Relaxed structures: C6H11AuCl2S3

A uniaxial stress strained C6H11AuCl2S3 along [001]. Positive strain is tensile. The atoms and the rest of the lattice relaxed, so that the only stress is the imposed one.

C6H11AuCl2S3 (P212121), relaxed in HSE06+D3 (VASP):
{"group": "P2_12_12_1", "cell": {"a": 8.383, "b": 9.187, "c": 15.033}, "sites": [["Au", "4a", 0.2199, 0.4766, 0.7241], ["C", "4a", 0.036, 0.0458, 0.0872], ["C", "4a", 0.0472, 0.0719, 0.9881], ["C", "4a", 0.1884, 0.1146, 0.4826], ["C", "4a", 0.2087, 0.1399, 0.5815], ["C", "4a", 0.2287, 0.0307, 0.8333], ["C", "4a", 0.2359, 0.1295, 0.3152], ["Cl", "4a", 0.0827, 0.3757, 0.8384], ["Cl", "4a", 0.1481, 0.4231, 0.108], ["H", "4a", 0.0046, 0.1802, 0.9702], ["H", "4a", 0.0192, 0.4909, 0.5497], ["H", "4a", 0.0611, 0.1156, 0.4662], ["H", "4a", 0.0889, 0.5584, 0.3936], ["H", "4a", 0.1049, 0.1265, 0.1242], ["H", "4a", 0.1066, 0.0606, 0.8164], ["H", "4a", 0.1093, 0.1453, 0.3014], ["H", "4a", 0.1342, 0.0625, 0.6178], ["H", "4a", 0.1639, 0.2485, 0.5972], ["H", "4a", 0.1895, 0.8977, 0.2979], ["H", "4a", 0.1943, 0.8331, 0.7584], ["S", "4a", 0.0898, 0.8645, 0.1204], ["S", "4a", 0.2079, 0.7641, 0.91], ["S", "4a", 0.2491, 0.931, 0.4502]]}

C6H11AuCl2S3 (P212121), relaxed in rVV10 (our DFT code):
{"group": "P2_12_12_1", "cell": {"a": 8.365, "b": 9.045, "c": 14.774}, "sites": [["Au", "4a", 0.221, 0.4794, 0.7239], ["C", "4a", 0.0286, 0.0448, 0.0932], ["C", "4a", 0.0389, 0.0737, 0.9919], ["C", "4a", 0.1912, 0.1185, 0.485], ["C", "4a", 0.2109, 0.145, 0.586], ["C", "4a", 0.2217, 0.0321, 0.8311], ["C", "4a", 0.2409, 0.1312, 0.3122], ["Cl", "4a", 0.0809, 0.3767, 0.8433], ["Cl", "4a", 0.1427, 0.4206, 0.1027], ["H", "4a", 0.0049, 0.6845, 0.5254], ["H", "4a", 0.0265, 0.4911, 0.5476], ["H", "4a", 0.0633, 0.119, 0.4672], ["H", "4a", 0.0972, 0.5569, 0.3864], ["H", "4a", 0.0974, 0.0611, 0.8151], ["H", "4a", 0.099, 0.126, 0.1316], ["H", "4a", 0.113, 0.1465, 0.2985], ["H", "4a", 0.1375, 0.0645, 0.6233], ["H", "4a", 0.1645, 0.2555, 0.6024], ["H", "4a", 0.1885, 0.8299, 0.7542], ["H", "4a", 0.197, 0.8941, 0.2942], ["S", "4a", 0.0832, 0.8564, 0.1262], ["S", "4a", 0.2027, 0.7568, 0.9099], ["S", "4a", 0.2475, 0.0739, 0.952]]}

C6H11AuCl2S3 (P212121), relaxed in r2SCAN+D3(BJ)-ATM (our DFT code):
{"group": "P2_12_12_1", "cell": {"a": 8.393, "b": 9.056, "c": 14.766}, "sites": [["Au", "4a", 0.2218, 0.4785, 0.7251], ["C", "4a", 0.0296, 0.0426, 0.0908], ["C", "4a", 0.0405, 0.071, 0.9899], ["C", "4a", 0.1926, 0.1181, 0.4839], ["C", "4a", 0.213, 0.1453, 0.5843], ["C", "4a", 0.2227, 0.0314, 0.8315], ["C", "4a", 0.2386, 0.1308, 0.3127], ["Cl", "4a", 0.082, 0.3763, 0.8413], ["Cl", "4a", 0.1416, 0.4221, 0.1071], ["H", "4a", 0.0032, 0.6808, 0.5275], ["H", "4a", 0.0239, 0.4885, 0.5493], ["H", "4a", 0.0658, 0.1186, 0.4666], ["H", "4a", 0.095, 0.5548, 0.3893], ["H", "4a", 0.0992, 0.1232, 0.1288], ["H", "4a", 0.0997, 0.0593, 0.8153], ["H", "4a", 0.1115, 0.1451, 0.3003], ["H", "4a", 0.1399, 0.0662, 0.6217], ["H", "4a", 0.1675, 0.2554, 0.6], ["H", "4a", 0.1937, 0.8309, 0.7541], ["H", "4a", 0.1972, 0.8947, 0.2952], ["S", "4a", 0.0836, 0.8564, 0.1233], ["S", "4a", 0.2035, 0.7586, 0.9089], ["S", "4a", 0.2461, 0.0709, 0.9515]]}

C6H11AuCl2S3 (P212121), relaxed in optB88-vdW (CP2K):
{"group": "P2_12_12_1", "cell": {"a": 8.404, "b": 9.084, "c": 14.806}, "sites": [["Au", "4a", 0.222, 0.4812, 0.7227], ["C", "4a", 0.0294, 0.0434, 0.0923], ["C", "4a", 0.0401, 0.0724, 0.9912], ["C", "4a", 0.1898, 0.118, 0.4847], ["C", "4a", 0.2102, 0.1451, 0.5856], ["C", "4a", 0.224, 0.0337, 0.8309], ["C", "4a", 0.2382, 0.1293, 0.3122], ["Cl", "4a", 0.0839, 0.3788, 0.8425], ["Cl", "4a", 0.1447, 0.4204, 0.1005], ["H", "4a", 0.0055, 0.6822, 0.5262], ["H", "4a", 0.0229, 0.4885, 0.5484], ["H", "4a", 0.0622, 0.1186, 0.4672], ["H", "4a", 0.0961, 0.5556, 0.3877], ["H", "4a", 0.0999, 0.124, 0.1308], ["H", "4a", 0.1002, 0.0623, 0.8148], ["H", "4a", 0.1104, 0.1443, 0.2993], ["H", "4a", 0.1378, 0.0649, 0.6234], ["H", "4a", 0.1635, 0.2555, 0.6015], ["H", "4a", 0.1926, 0.8321, 0.7537], ["H", "4a", 0.1947, 0.8927, 0.2944], ["S", "4a", 0.0836, 0.8548, 0.1247], ["S", "4a", 0.2034, 0.7584, 0.9096], ["S", "4a", 0.2492, 0.0752, 0.9524]]}

C6H11AuCl2S3 (P212121), -1% uniaxial strain along [001], relaxed in rVV10 (our DFT code):
{"group": "P2_12_12_1", "cell": {"a": 8.405, "b": 9.058, "c": 14.623}, "sites": [["Au", "4a", 0.2218, 0.481, 0.7241], ["C", "4a", 0.0253, 0.0419, 0.0926], ["C", "4a", 0.0367, 0.0721, 0.9905], ["C", "4a", 0.1923, 0.1174, 0.4844], ["C", "4a", 0.2128, 0.1449, 0.5863], ["C", "4a", 0.2216, 0.0333, 0.8289], ["C", "4a", 0.2392, 0.1294, 0.3098], ["Cl", "4a", 0.0799, 0.377, 0.8433], ["Cl", "4a", 0.1406, 0.4175, 0.103], ["H", "4a", 0.0078, 0.6826, 0.5267], ["H", "4a", 0.027, 0.4895, 0.5502], ["H", "4a", 0.0648, 0.1169, 0.4669], ["H", "4a", 0.094, 0.1233, 0.132], ["H", "4a", 0.0979, 0.0612, 0.8123], ["H", "4a", 0.1003, 0.5528, 0.3873], ["H", "4a", 0.1114, 0.1435, 0.2971], ["H", "4a", 0.1414, 0.0639, 0.6244], ["H", "4a", 0.1654, 0.2549, 0.6029], ["H", "4a", 0.1925, 0.8314, 0.7505], ["H", "4a", 0.1977, 0.8922, 0.2923], ["S", "4a", 0.0813, 0.8537, 0.1254], ["S", "4a", 0.2031, 0.7579, 0.9079], ["S", "4a", 0.2449, 0.0744, 0.9514]]}

C6H11AuCl2S3 (P212121), -1% uniaxial strain along [001], relaxed in r2SCAN+D3(BJ) (our DFT code):
{"group": "P2_12_12_1", "cell": {"a": 8.402, "b": 9.024, "c": 14.564}, "sites": [["Au", "4a", 0.2228, 0.4801, 0.7248], ["C", "4a", 0.0253, 0.0405, 0.0916], ["C", "4a", 0.0372, 0.0703, 0.9896], ["C", "4a", 0.1944, 0.117, 0.484], ["C", "4a", 0.2154, 0.1449, 0.5857], ["C", "4a", 0.2213, 0.0331, 0.8297], ["C", "4a", 0.2387, 0.1291, 0.3105], ["Cl", "4a", 0.0816, 0.3777, 0.842], ["Cl", "4a", 0.1398, 0.4203, 0.1057], ["H", "4a", 0.0072, 0.6802, 0.5278], ["H", "4a", 0.0258, 0.4875, 0.5509], ["H", "4a", 0.0675, 0.1166, 0.4669], ["H", "4a", 0.0935, 0.1215, 0.1308], ["H", "4a", 0.0984, 0.0603, 0.8129], ["H", "4a", 0.0995, 0.5516, 0.3888], ["H", "4a", 0.1114, 0.1425, 0.2985], ["H", "4a", 0.1444, 0.0645, 0.624], ["H", "4a", 0.1684, 0.2547, 0.6018], ["H", "4a", 0.1946, 0.8324, 0.7509], ["H", "4a", 0.1988, 0.8922, 0.2933], ["S", "4a", 0.0807, 0.8539, 0.1241], ["S", "4a", 0.2029, 0.7591, 0.9077], ["S", "4a", 0.243, 0.0725, 0.9515]]}

C6H11AuCl2S3 (P212121), -1% uniaxial strain along [001], relaxed in r2SCAN+D3(BJ)-ATM (our DFT code):
{"group": "P2_12_12_1", "cell": {"a": 8.422, "b": 9.075, "c": 14.607}, "sites": [["Au", "4a", 0.2226, 0.4796, 0.7245], ["C", "4a", 0.0263, 0.0407, 0.0905], ["C", "4a", 0.039, 0.0697, 0.9887], ["C", "4a", 0.1936, 0.1173, 0.4839], ["C", "4a", 0.2151, 0.1445, 0.5854], ["C", "4a", 0.2235, 0.0321, 0.8297], ["C", "4a", 0.2377, 0.1297, 0.3108], ["Cl", "4a", 0.0816, 0.3764, 0.8407], ["Cl", "4a", 0.1398, 0.42, 0.1062], ["H", "4a", 0.0049, 0.679, 0.529], ["H", "4a", 0.0237, 0.4872, 0.5517], ["H", "4a", 0.067, 0.1173, 0.467], ["H", "4a", 0.094, 0.1215, 0.1296], ["H", "4a", 0.0984, 0.5518, 0.3902], ["H", "4a", 0.1013, 0.0602, 0.8126], ["H", "4a", 0.1108, 0.1439, 0.2987], ["H", "4a", 0.1438, 0.0649, 0.6236], ["H", "4a", 0.1689, 0.254, 0.6015], ["H", "4a", 0.1955, 0.8321, 0.7514], ["H", "4a", 0.1958, 0.8942, 0.2937], ["S", "4a", 0.0814, 0.8552, 0.1235], ["S", "4a", 0.2036, 0.7596, 0.9078], ["S", "4a", 0.2447, 0.0713, 0.9511]]}

C6H11AuCl2S3 (P212121), +1% uniaxial strain along [001], relaxed in HSE06+D3 (VASP):
{"group": "P2_12_12_1", "cell": {"a": 8.366, "b": 9.17, "c": 15.215}, "sites": [["Au", "4a", 0.2197, 0.4754, 0.7242], ["C", "4a", 0.0383, 0.0474, 0.0873], ["C", "4a", 0.0477, 0.0723, 0.989], ["C", "4a", 0.1874, 0.1151, 0.4829], ["C", "4a", 0.2066, 0.1395, 0.5808], ["C", "4a", 0.2271, 0.0291, 0.8349], ["C", "4a", 0.2371, 0.1317, 0.3175], ["Cl", "4a", 0.0831, 0.3758, 0.8381], ["Cl", "4a", 0.1491, 0.4256, 0.1084], ["H", "4a", 0.005, 0.1808, 0.9712], ["H", "4a", 0.0202, 0.4909, 0.5474], ["H", "4a", 0.0601, 0.1163, 0.4661], ["H", "4a", 0.0864, 0.5606, 0.393], ["H", "4a", 0.1043, 0.0583, 0.8187], ["H", "4a", 0.1084, 0.1285, 0.1231], ["H", "4a", 0.1103, 0.1471, 0.3036], ["H", "4a", 0.1307, 0.0619, 0.6159], ["H", "4a", 0.1621, 0.2484, 0.5963], ["H", "4a", 0.192, 0.8991, 0.2991], ["H", "4a", 0.1926, 0.8303, 0.7616], ["S", "4a", 0.0922, 0.866, 0.1204], ["S", "4a", 0.2078, 0.7628, 0.912], ["S", "4a", 0.2486, 0.9312, 0.4504]]}

C6H11AuCl2S3 (P212121), +1% uniaxial strain along [001], relaxed in rVV10 (our DFT code):
{"group": "P2_12_12_1", "cell": {"a": 8.336, "b": 9.02, "c": 14.918}, "sites": [["Au", "4a", 0.221, 0.4779, 0.7243], ["C", "4a", 0.0308, 0.0461, 0.0923], ["C", "4a", 0.0395, 0.0741, 0.9918], ["C", "4a", 0.1897, 0.1191, 0.4843], ["C", "4a", 0.2084, 0.1452, 0.5846], ["C", "4a", 0.2213, 0.031, 0.8317], ["C", "4a", 0.2404, 0.1327, 0.3133], ["Cl", "4a", 0.0817, 0.3753, 0.8432], ["Cl", "4a", 0.1442, 0.422, 0.1035], ["H", "4a", 0.0045, 0.6851, 0.5255], ["H", "4a", 0.0268, 0.491, 0.5468], ["H", "4a", 0.0615, 0.1198, 0.4664], ["H", "4a", 0.0951, 0.5587, 0.387], ["H", "4a", 0.0962, 0.0593, 0.8164], ["H", "4a", 0.1023, 0.1277, 0.1297], ["H", "4a", 0.1119, 0.1477, 0.2998], ["H", "4a", 0.134, 0.0646, 0.6211], ["H", "4a", 0.162, 0.2561, 0.6008], ["H", "4a", 0.1891, 0.8278, 0.7558], ["H", "4a", 0.1982, 0.8948, 0.2947], ["S", "4a", 0.0858, 0.8574, 0.1254], ["S", "4a", 0.2034, 0.7554, 0.9103], ["S", "4a", 0.2481, 0.0736, 0.9515]]}

C6H11AuCl2S3 (P212121), +1% uniaxial strain along [001], relaxed in r2SCAN+D3(BJ) (our DFT code):
{"group": "P2_12_12_1", "cell": {"a": 8.339, "b": 8.999, "c": 14.858}, "sites": [["Au", "4a", 0.2216, 0.4769, 0.7255], ["C", "4a", 0.0316, 0.0444, 0.0918], ["C", "4a", 0.0406, 0.0719, 0.9914], ["C", "4a", 0.1916, 0.1191, 0.4844], ["C", "4a", 0.2107, 0.1457, 0.5844], ["C", "4a", 0.2208, 0.0301, 0.8329], ["C", "4a", 0.2403, 0.1331, 0.3145], ["Cl", "4a", 0.0818, 0.375, 0.8417], ["Cl", "4a", 0.143, 0.424, 0.1072], ["H", "4a", 0.0032, 0.6824, 0.526], ["H", "4a", 0.0253, 0.4888, 0.5469], ["H", "4a", 0.0641, 0.12, 0.4668], ["H", "4a", 0.0934, 0.5576, 0.3877], ["H", "4a", 0.0966, 0.058, 0.8175], ["H", "4a", 0.1028, 0.1255, 0.129], ["H", "4a", 0.1125, 0.1477, 0.3016], ["H", "4a", 0.1366, 0.066, 0.6211], ["H", "4a", 0.1651, 0.2564, 0.6001], ["H", "4a", 0.1907, 0.8279, 0.7568], ["H", "4a", 0.1996, 0.8957, 0.2961], ["S", "4a", 0.0856, 0.8573, 0.1246], ["S", "4a", 0.2034, 0.7561, 0.9107], ["S", "4a", 0.2464, 0.071, 0.9519]]}

C6H11AuCl2S3 (P212121), +1% uniaxial strain along [001], relaxed in r2SCAN+D3(BJ)-ATM (our DFT code):
{"group": "P2_12_12_1", "cell": {"a": 8.359, "b": 9.05, "c": 14.902}, "sites": [["Au", "4a", 0.2219, 0.4758, 0.7252], ["C", "4a", 0.0329, 0.0449, 0.0902], ["C", "4a", 0.0424, 0.071, 0.99], ["C", "4a", 0.1909, 0.1196, 0.4839], ["C", "4a", 0.2104, 0.145, 0.5837], ["C", "4a", 0.2233, 0.0284, 0.8324], ["C", "4a", 0.2398, 0.1344, 0.3144], ["Cl", "4a", 0.083, 0.3741, 0.841], ["Cl", "4a", 0.1435, 0.4249, 0.1074], ["H", "4a", 0.0011, 0.6806, 0.5281], ["H", "4a", 0.0232, 0.4879, 0.5479], ["H", "4a", 0.0638, 0.1211, 0.4664], ["H", "4a", 0.0918, 0.5586, 0.3895], ["H", "4a", 0.0999, 0.0573, 0.8165], ["H", "4a", 0.1042, 0.1258, 0.1269], ["H", "4a", 0.1125, 0.1499, 0.3012], ["H", "4a", 0.1359, 0.0658, 0.62], ["H", "4a", 0.1656, 0.2552, 0.5997], ["H", "4a", 0.1907, 0.827, 0.7571], ["H", "4a", 0.1959, 0.899, 0.2958], ["S", "4a", 0.0863, 0.859, 0.1235], ["S", "4a", 0.2034, 0.7565, 0.9108], ["S", "4a", 0.2482, 0.0694, 0.951]]}

C6H11AuCl2S3 (P212121), +2% uniaxial strain along [001], relaxed in HSE06+D3 (VASP):
{"group": "P2_12_12_1", "cell": {"a": 8.342, "b": 9.145, "c": 15.365}, "sites": [["Au", "4a", 0.2198, 0.4731, 0.7244], ["C", "4a", 0.0398, 0.0494, 0.0866], ["C", "4a", 0.048, 0.0731, 0.989], ["C", "4a", 0.1872, 0.1155, 0.4825], ["C", "4a", 0.2055, 0.1391, 0.5797], ["C", "4a", 0.2255, 0.0281, 0.836], ["C", "4a", 0.2383, 0.1331, 0.319], ["Cl", "4a", 0.084, 0.3753, 0.838], ["Cl", "4a", 0.1498, 0.4277, 0.1094], ["H", "4a", 0.0051, 0.1817, 0.9712], ["H", "4a", 0.0204, 0.4909, 0.5463], ["H", "4a", 0.0596, 0.1168, 0.4657], ["H", "4a", 0.0849, 0.5631, 0.3933], ["H", "4a", 0.102, 0.0568, 0.8204], ["H", "4a", 0.1107, 0.1309, 0.1214], ["H", "4a", 0.1112, 0.1484, 0.3052], ["H", "4a", 0.1289, 0.0612, 0.6141], ["H", "4a", 0.161, 0.2483, 0.5951], ["H", "4a", 0.1911, 0.8282, 0.7639], ["H", "4a", 0.1943, 0.8997, 0.3001], ["S", "4a", 0.0936, 0.8676, 0.1199], ["S", "4a", 0.2073, 0.7616, 0.9127], ["S", "4a", 0.2488, 0.9314, 0.4501]]}

C6H11AuCl2S3 (P212121), +2% uniaxial strain along [001], relaxed in rVV10 (our DFT code):
{"group": "P2_12_12_1", "cell": {"a": 8.317, "b": 9.022, "c": 15.066}, "sites": [["Au", "4a", 0.2209, 0.4768, 0.7244], ["C", "4a", 0.0335, 0.0479, 0.0921], ["C", "4a", 0.0411, 0.0748, 0.9924], ["C", "4a", 0.1884, 0.1196, 0.4845], ["C", "4a", 0.2064, 0.1449, 0.5839], ["C", "4a", 0.2211, 0.0296, 0.8331], ["C", "4a", 0.2407, 0.1343, 0.3152], ["Cl", "4a", 0.0823, 0.3754, 0.8428], ["Cl", "4a", 0.1456, 0.4244, 0.1038], ["H", "4a", 0.0028, 0.6858, 0.525], ["H", "4a", 0.0265, 0.4916, 0.5452], ["H", "4a", 0.0601, 0.1207, 0.4665], ["H", "4a", 0.0924, 0.5612, 0.3869], ["H", "4a", 0.0956, 0.0579, 0.8183], ["H", "4a", 0.1059, 0.1295, 0.1286], ["H", "4a", 0.1121, 0.1494, 0.3014], ["H", "4a", 0.1307, 0.0647, 0.6196], ["H", "4a", 0.1606, 0.256, 0.6001], ["H", "4a", 0.1882, 0.8261, 0.7585], ["H", "4a", 0.1988, 0.8963, 0.296], ["S", "4a", 0.088, 0.8593, 0.1255], ["S", "4a", 0.2038, 0.7546, 0.9119], ["S", "4a", 0.2497, 0.073, 0.9516]]}

C6H11AuCl2S3 (P212121), +2% uniaxial strain along [001], relaxed in r2SCAN+D3(BJ) (our DFT code):
{"group": "P2_12_12_1", "cell": {"a": 8.32, "b": 8.997, "c": 15.005}, "sites": [["Au", "4a", 0.2213, 0.475, 0.7255], ["C", "4a", 0.0343, 0.0458, 0.0912], ["C", "4a", 0.0417, 0.0721, 0.9915], ["C", "4a", 0.1902, 0.1197, 0.4842], ["C", "4a", 0.2083, 0.1454, 0.5834], ["C", "4a", 0.221, 0.0281, 0.8339], ["C", "4a", 0.2402, 0.1351, 0.316], ["Cl", "4a", 0.0827, 0.3747, 0.8414], ["Cl", "4a", 0.1442, 0.4266, 0.1078], ["H", "4a", 0.002, 0.6825, 0.526], ["H", "4a", 0.0253, 0.4888, 0.5457], ["H", "4a", 0.0626, 0.121, 0.4665], ["H", "4a", 0.0907, 0.5596, 0.3881], ["H", "4a", 0.0963, 0.0558, 0.8191], ["H", "4a", 0.1064, 0.127, 0.1275], ["H", "4a", 0.1122, 0.1495, 0.3029], ["H", "4a", 0.133, 0.0657, 0.6192], ["H", "4a", 0.1629, 0.2562, 0.5991], ["H", "4a", 0.1901, 0.8259, 0.7591], ["H", "4a", 0.1998, 0.8978, 0.2969], ["S", "4a", 0.0882, 0.8589, 0.1243], ["S", "4a", 0.204, 0.755, 0.912], ["S", "4a", 0.248, 0.0703, 0.9515]]}

C6H11AuCl2S3 (P212121), +2% uniaxial strain along [001], relaxed in r2SCAN+D3(BJ)-ATM (our DFT code):
{"group": "P2_12_12_1", "cell": {"a": 8.34, "b": 9.033, "c": 15.05}, "sites": [["Au", "4a", 0.2216, 0.4742, 0.7254], ["C", "4a", 0.0351, 0.0461, 0.0903], ["C", "4a", 0.0429, 0.0714, 0.9909], ["C", "4a", 0.1899, 0.1201, 0.4841], ["C", "4a", 0.2082, 0.1449, 0.5831], ["C", "4a", 0.2214, 0.0271, 0.8339], ["C", "4a", 0.2408, 0.136, 0.3163], ["Cl", "4a", 0.0834, 0.3738, 0.8409], ["Cl", "4a", 0.1441, 0.4273, 0.108], ["H", "4a", 0.0005, 0.6814, 0.5269], ["H", "4a", 0.024, 0.4881, 0.546], ["H", "4a", 0.0627, 0.1216, 0.4664], ["H", "4a", 0.0895, 0.5601, 0.389], ["H", "4a", 0.0973, 0.0553, 0.8188], ["H", "4a", 0.1072, 0.1273, 0.1261], ["H", "4a", 0.1133, 0.1511, 0.303], ["H", "4a", 0.1328, 0.0655, 0.6185], ["H", "4a", 0.1636, 0.2555, 0.5988], ["H", "4a", 0.1893, 0.8247, 0.7598], ["H", "4a", 0.199, 0.8997, 0.297], ["S", "4a", 0.0886, 0.8601, 0.1237], ["S", "4a", 0.2036, 0.7551, 0.9122], ["S", "4a", 0.2485, 0.0692, 0.9511]]}

C6H11AuCl2S3 (P212121), +2% uniaxial strain along [001], relaxed in optB88-vdW (CP2K):
{"group": "P2_12_12_1", "cell": {"a": 8.36, "b": 9.048, "c": 15.101}, "sites": [["Au", "4a", 0.2225, 0.4767, 0.723], ["C", "4a", 0.0349, 0.0474, 0.0926], ["C", "4a", 0.0421, 0.0734, 0.9929], ["C", "4a", 0.1881, 0.1203, 0.4855], ["C", "4a", 0.2063, 0.1451, 0.5848], ["C", "4a", 0.2216, 0.0293, 0.8339], ["C", "4a", 0.2417, 0.1349, 0.3164], ["Cl", "4a", 0.086, 0.3771, 0.8421], ["Cl", "4a", 0.1468, 0.4259, 0.1015], ["H", "4a", 0.0026, 0.6838, 0.5248], ["H", "4a", 0.0239, 0.4888, 0.5442], ["H", "4a", 0.0603, 0.1221, 0.4675], ["H", "4a", 0.0904, 0.5616, 0.3866], ["H", "4a", 0.0968, 0.0583, 0.8191], ["H", "4a", 0.1081, 0.1285, 0.1288], ["H", "4a", 0.1137, 0.1505, 0.3024], ["H", "4a", 0.1312, 0.0647, 0.6205], ["H", "4a", 0.1608, 0.2562, 0.6006], ["H", "4a", 0.1868, 0.8258, 0.7599], ["H", "4a", 0.1977, 0.8977, 0.2966], ["S", "4a", 0.0881, 0.8585, 0.1258], ["S", "4a", 0.2027, 0.7544, 0.9134], ["S", "4a", 0.249, 0.9265, 0.4525]]}

C6H11AuCl2S3 (P212121), +2% uniaxial strain along [001], other dimensions held, relaxed in HSE06+D3 (VASP):
{"group": "P2_12_12_1", "cell": {"a": 8.375, "b": 9.195, "c": 15.365}, "sites": [["Au", "4a", 0.2197, 0.4739, 0.7244], ["C", "4a", 0.0401, 0.0492, 0.087], ["C", "4a", 0.0487, 0.0735, 0.9896], ["C", "4a", 0.1884, 0.1151, 0.4829], ["C", "4a", 0.207, 0.1391, 0.5799], ["C", "4a", 0.226, 0.0289, 0.8366], ["C", "4a", 0.2389, 0.1315, 0.3192], ["Cl", "4a", 0.0834, 0.3757, 0.8375], ["Cl", "4a", 0.1499, 0.4281, 0.1095], ["H", "4a", 0.0065, 0.1818, 0.9719], ["H", "4a", 0.0198, 0.4925, 0.5462], ["H", "4a", 0.0613, 0.1169, 0.4661], ["H", "4a", 0.0842, 0.5632, 0.3931], ["H", "4a", 0.1033, 0.0584, 0.8208], ["H", "4a", 0.1107, 0.1299, 0.1222], ["H", "4a", 0.1124, 0.1475, 0.3053], ["H", "4a", 0.1304, 0.0623, 0.6146], ["H", "4a", 0.1632, 0.248, 0.5952], ["H", "4a", 0.1905, 0.8308, 0.764], ["H", "4a", 0.1931, 0.8998, 0.3011], ["S", "4a", 0.0929, 0.8681, 0.12], ["S", "4a", 0.2063, 0.7634, 0.9127], ["S", "4a", 0.2487, 0.9318, 0.4507]]}

C6H11AuCl2S3 (P212121), +2% uniaxial strain along [001], other dimensions held, relaxed in rVV10 (our DFT code):
{"group": "P2_12_12_1", "cell": {"a": 8.37, "b": 9.042, "c": 15.066}, "sites": [["Au", "4a", 0.2219, 0.477, 0.7244], ["C", "4a", 0.0324, 0.0473, 0.0908], ["C", "4a", 0.0406, 0.074, 0.9911], ["C", "4a", 0.1895, 0.119, 0.4838], ["C", "4a", 0.2078, 0.1439, 0.5832], ["C", "4a", 0.2204, 0.0294, 0.8321], ["C", "4a", 0.2409, 0.1341, 0.3144], ["Cl", "4a", 0.0828, 0.3758, 0.8423], ["Cl", "4a", 0.1443, 0.4242, 0.1042], ["H", "4a", 0.0033, 0.6847, 0.5263], ["H", "4a", 0.026, 0.4907, 0.5466], ["H", "4a", 0.0619, 0.1195, 0.4659], ["H", "4a", 0.0929, 0.56, 0.3885], ["H", "4a", 0.0956, 0.0569, 0.8171], ["H", "4a", 0.1036, 0.1292, 0.1274], ["H", "4a", 0.1129, 0.1487, 0.301], ["H", "4a", 0.1333, 0.0631, 0.6188], ["H", "4a", 0.1617, 0.2544, 0.5995], ["H", "4a", 0.1891, 0.8258, 0.7576], ["H", "4a", 0.2001, 0.8965, 0.2951], ["S", "4a", 0.0877, 0.8594, 0.1244], ["S", "4a", 0.2039, 0.755, 0.911], ["S", "4a", 0.2482, 0.0729, 0.9506]]}

C6H11AuCl2S3 (P212121), +2% uniaxial strain along [001], other dimensions held, relaxed in r2SCAN+D3(BJ) (our DFT code):
{"group": "P2_12_12_1", "cell": {"a": 8.369, "b": 9.013, "c": 15.005}, "sites": [["Au", "4a", 0.222, 0.4753, 0.7253], ["C", "4a", 0.0335, 0.0454, 0.0903], ["C", "4a", 0.0417, 0.0716, 0.9907], ["C", "4a", 0.1911, 0.1194, 0.4838], ["C", "4a", 0.2096, 0.1445, 0.583], ["C", "4a", 0.2204, 0.028, 0.8332], ["C", "4a", 0.2407, 0.135, 0.3156], ["Cl", "4a", 0.0828, 0.3748, 0.8407], ["Cl", "4a", 0.143, 0.4265, 0.108], ["H", "4a", 0.0018, 0.6818, 0.5269], ["H", "4a", 0.0244, 0.4883, 0.5467], ["H", "4a", 0.0642, 0.1203, 0.4663], ["H", "4a", 0.0909, 0.5587, 0.3892], ["H", "4a", 0.0964, 0.0553, 0.8181], ["H", "4a", 0.1047, 0.1268, 0.1266], ["H", "4a", 0.1133, 0.1492, 0.3026], ["H", "4a", 0.1354, 0.0646, 0.6188], ["H", "4a", 0.1641, 0.255, 0.5989], ["H", "4a", 0.1905, 0.8256, 0.7586], ["H", "4a", 0.2008, 0.898, 0.2964], ["S", "4a", 0.0876, 0.859, 0.1234], ["S", "4a", 0.2037, 0.7553, 0.9115], ["S", "4a", 0.2468, 0.0702, 0.951]]}

C6H11AuCl2S3 (P212121), +2% uniaxial strain along [001], other dimensions held, relaxed in r2SCAN+D3(BJ)-ATM (our DFT code):
{"group": "P2_12_12_1", "cell": {"a": 8.4, "b": 9.05, "c": 15.05}, "sites": [["Au", "4a", 0.222, 0.474, 0.7252], ["C", "4a", 0.0349, 0.0458, 0.0895], ["C", "4a", 0.0431, 0.0714, 0.9901], ["C", "4a", 0.1912, 0.1198, 0.4836], ["C", "4a", 0.2098, 0.1446, 0.5826], ["C", "4a", 0.2213, 0.027, 0.8333], ["C", "4a", 0.2405, 0.1356, 0.3158], ["Cl", "4a", 0.0829, 0.3742, 0.8401], ["Cl", "4a", 0.1432, 0.4276, 0.1084], ["H", "4a", 0, 0.1811, 0.9723], ["H", "4a", 0.023, 0.4883, 0.547], ["H", "4a", 0.0648, 0.1209, 0.4661], ["H", "4a", 0.089, 0.5595, 0.3899], ["H", "4a", 0.098, 0.0547, 0.8181], ["H", "4a", 0.106, 0.1269, 0.1256], ["H", "4a", 0.1137, 0.1503, 0.3028], ["H", "4a", 0.1352, 0.0654, 0.6182], ["H", "4a", 0.1651, 0.2548, 0.5984], ["H", "4a", 0.1909, 0.8251, 0.759], ["H", "4a", 0.1997, 0.8996, 0.2966], ["S", "4a", 0.0882, 0.86, 0.1229], ["S", "4a", 0.2038, 0.7554, 0.9115], ["S", "4a", 0.2475, 0.0691, 0.9506]]}
